Relaxed structures: AuSn

In AuSn, every Au atom was replaced by Cu or In. Each began in the structure of AuSn, and the atoms and the lattice relaxed within its symmetry.

InSn (P63/mmc), relaxed in PBEsol (GPAW):
{"group": "P6_3/mmc", "cell": {"a": 4.475, "c": 6.453}, "sites": [["In", "2a", 0, 0, 0], ["Sn", "2c", "1/3", "2/3", 0.25]]}
